Relaxed structures: BaScCuS3

In BaScCuS3, every S atom was replaced by Se or Te. Each began in the structure of BaScCuS3, and the atoms and the lattice relaxed within its symmetry.

BaScCuS3 (Cmcm), relaxed in PBEsol:
{"group": "Cmcm", "cell": {"a": 3.842, "b": 13.238, "c": 9.666}, "sites": [["Ba", "4c", 0, 0.2556, 0.75], ["Cu", "4c", 0, 0.4677, 0.25], ["S", "4c", 0, 0.064, 0.25], ["S", "8f", 0, 0.3717, 0.054], ["Sc", "4a", 0, 0, 0]]}

BaScCuSe3 (Cmcm), held on the lattice of BaScCuS3, relaxed in r2SCAN:
{"group": "Cmcm", "cell": {"a": 3.894, "b": 13.445, "c": 9.805}, "sites": [["Ba", "4c", 0, 0.2525, 0.75], ["Cu", "4c", 0, 0.4643, 0.25], ["Sc", "4a", 0, 0, 0], ["Se", "4c", 0, 0.0668, 0.25], ["Se", "8f", 0, 0.3656, 0.0488]]}

BaScCuSe3 (Cmcm), held on the lattice of BaScCuS3, relaxed in PBEsol:
{"group": "Cmcm", "cell": {"a": 3.842, "b": 13.238, "c": 9.666}, "sites": [["Ba", "4c", 0, 0.2517, 0.75], ["Cu", "4c", 0, 0.4644, 0.25], ["Sc", "4a", 0, 0, 0], ["Se", "4c", 0, 0.0686, 0.25], ["Se", "8f", 0, 0.3638, 0.0476]]}
